Relaxed structures: SnGeO4

The outermost plane of O on both faces of a (001) film of SnGeO4 was replaced by S, Se or Te. The film has 18 atoms in its cell. They relaxed, at the in-plane lattice that an earlier step gave it.

A (001) film of SnGeO4, about 8 Å thick ({101} on the underlying tetragonal axes), relaxed in PBEsol (GPAW):
18
Lattice="5.4732 0 0 0 4.6371 0 0 0 19.8182" pbc="T T F"
O 0.075 3.777 6.531
O 2.955 3.037 6.579
Sn 1.731 4.488 7.346
Ge 4.461 2.594 7.439
O 0.516 1.548 7.963
O 3.336 0.908 8.161
O 4.488 3.265 9.158
O 1.842 3.83 9.264
Ge 3.412 0 9.909
Sn 0.675 2.319 9.909
O 4.981 0.807 10.554
O 2.335 1.372 10.66
O 3.487 3.729 11.657
O 0.834 3.089 11.856
Ge 2.362 2.043 12.379
Sn 5.092 0.149 12.472
O 3.868 1.6 13.239
O 1.275 0.861 13.288

A (001) film of SnGeO4, about 8 Å thick ({101} on the underlying tetragonal axes), relaxed in WC (SIESTA):
18
Lattice="5.4732 0 0 0 4.6371 0 0 0 19.8182" pbc="T T F"
O 2.896 2.983 6.512
O 5.457 3.824 6.47
Sn 1.695 4.481 7.3
Ge 4.416 2.596 7.401
O 0.539 1.606 7.913
O 3.355 0.88 8.123
O 4.421 3.21 9.158
O 1.783 3.904 9.279
Ge 3.412 0 9.909
Sn 0.675 2.319 9.909
O 5.04 0.733 10.539
O 2.402 1.428 10.66
O 3.468 3.757 11.695
O 0.811 3.031 11.905
Ge 2.407 2.041 12.417
Sn 5.128 0.156 12.518
O 1.366 0.813 13.349
O 3.927 1.654 13.307

A (001) film of SnGeO4, about 8 Å thick ({101} on the underlying tetragonal axes), with S for the outermost O, relaxed in PBEsol (GPAW):
18
Lattice="5.4732 0 0 0 4.6371 0 0 0 19.8138" pbc="T T F"
S 2.813 2.257 5.915
S 5.385 3.872 5.974
Sn 1.804 0.152 7.188
Ge 4.437 2.344 7.451
O 0.516 1.514 8.051
O 3.401 0.924 8.288
O 4.509 3.272 9.079
O 1.876 3.82 9.096
Ge 3.412 0 9.907
Sn 0.675 2.319 9.907
O 4.947 0.817 10.718
O 2.314 1.365 10.735
O 3.422 3.713 11.526
O 0.833 3.123 11.763
Ge 2.386 2.293 12.363
Sn 5.019 4.486 12.626
S 1.438 0.765 13.84
S 4.01 2.38 13.898

A (001) film of SnGeO4, about 8 Å thick ({101} on the underlying tetragonal axes), with Se for the outermost O, relaxed in PBEsol (GPAW):
18
Lattice="5.4732 0 0 0 4.6371 0 0 0 19.8138" pbc="T T F"
Se 2.735 2.28 5.791
Se 5.296 3.939 5.83
Sn 1.811 0.121 7.178
Ge 4.436 2.315 7.454
O 0.517 1.501 8.061
O 3.375 0.952 8.299
O 4.525 3.293 9.059
O 1.886 3.811 9.095
Ge 3.412 0 9.907
Sn 0.675 2.319 9.907
O 4.937 0.826 10.719
O 2.298 1.345 10.755
O 3.448 3.685 11.515
O 0.833 3.137 11.753
Ge 2.387 2.322 12.36
Sn 5.012 4.516 12.636
Se 1.527 0.698 13.984
Se 4.088 2.357 14.023

A (001) film of SnGeO4, about 8 Å thick ({101} on the underlying tetragonal axes), with Se for the outermost O, relaxed in WC (SIESTA):
18
Lattice="5.4732 0 0 0 4.6371 0 0 0 19.8138" pbc="T T F"
Se 2.678 2.239 5.709
Se 5.212 3.985 5.759
Sn 1.796 0.079 7.117
Ge 4.406 2.322 7.418
O 0.497 1.504 8.022
O 3.314 1.015 8.312
O 4.555 3.353 9.005
O 1.897 3.798 9.076
Ge 3.412 0 9.907
Sn 0.675 2.319 9.907
O 4.926 0.839 10.738
O 2.268 1.284 10.809
O 3.509 3.622 11.502
O 0.853 3.133 11.792
Ge 2.417 2.315 12.396
Sn 5.027 4.558 12.697
Se 1.611 0.653 14.055
Se 4.145 2.398 14.105

A (001) film of SnGeO4, about 8 Å thick ({101} on the underlying tetragonal axes), with Te for the outermost O, relaxed in PBEsol (GPAW):
18
Lattice="5.4732 0 0 0 4.6371 0 0 0 19.8138" pbc="T T F"
Te 5.263 4.521 3.771
Te 1.263 2.181 4.417
Sn 1.694 0.018 7.243
Ge 4.303 2.353 7.452
O 0.515 1.581 7.983
O 3.328 0.932 8.226
O 4.547 3.323 9.096
O 1.896 3.79 9.166
Ge 3.412 0 9.907
Sn 0.675 2.319 9.907
O 4.927 0.847 10.648
O 2.276 1.314 10.718
O 3.495 3.705 11.588
O 0.835 3.056 11.83
Ge 2.52 2.284 12.362
Sn 5.129 4.619 12.571
Te 0.086 2.456 15.397
Te 1.56 0.116 16.043
